Si5GeP8 (Cc)

This crystal was built from Si3N4 (P31c) by replacing 16.7% of the Si by Ge in an ordered pattern, then replacing N by P.

We optimised the atoms and lattice with plane-wave PBE in VASP, keeping the symmetry. For comparison we relaxed it with the machine-learned potential PET-MAD-S 1.6.

Computing times, on virtual CPUs of a shared server
Method | k-points | One run
PBE (VASP) | 3×3×3 | 5.2 min on 4 CPUs
PET-MAD-S 1.6 | n/a | under 1 s on 1 CPU
One run is the wall time to compute the 28-atom cell from scratch, at fixed geometry with those k-points, plus any analysis of its bands, orbitals and charges, which differs between methods.

The formation energy's elemental references include orthorhombic P.

The crystal is monoclinic, Cc (No. 9), with a = 9.739 Å, b = 16.927 Å, c = 7.092 Å, β = 90.6°. Its sites are P 4a (0.159, 0.4916, 0.055), 4a (0.159, 0.1721, 0.060), 4a (0.174, 0.1664, 0.544), 4a (0.002, 0.0001, 0.044), 4a (0.278, 0.6507, 0.222), 4a (0.006, 0.3347, 0.423), 4a (0.344, 0.0287, 0.223), 4a (0.374, 0.3139, 0.226); Si 4a (0.172, 0.2564, 0.303), 4a (0.444, 0.6281, 0.002), 4a (0.336, 0.4089, 0.000), 4a (0.033, 0.4580, 0.305), 4a (0.222, 0.0377, 0.494); Ge 4a (0.296, 0.2148, 0.803).

Band gap (eV): PBE gives 0.57
Formation energy (eV/atom): PBE gives 0.009, PET-MAD-S 1.6 gives −0.004
Volume per atom (Å³): PBE gives 20.87, PET-MAD-S 1.6 gives 20.90
Bulk modulus (GPa): PET-MAD-S 1.6 gives 63
Harmonic-mean electron mass (m_e): PBE gives 0.404

In PBE the gap is direct; the valence edge is mainly P p.

At 0 K, PET-MAD-S 1.6 finds no imaginary vibration in a supercell of 56 atoms.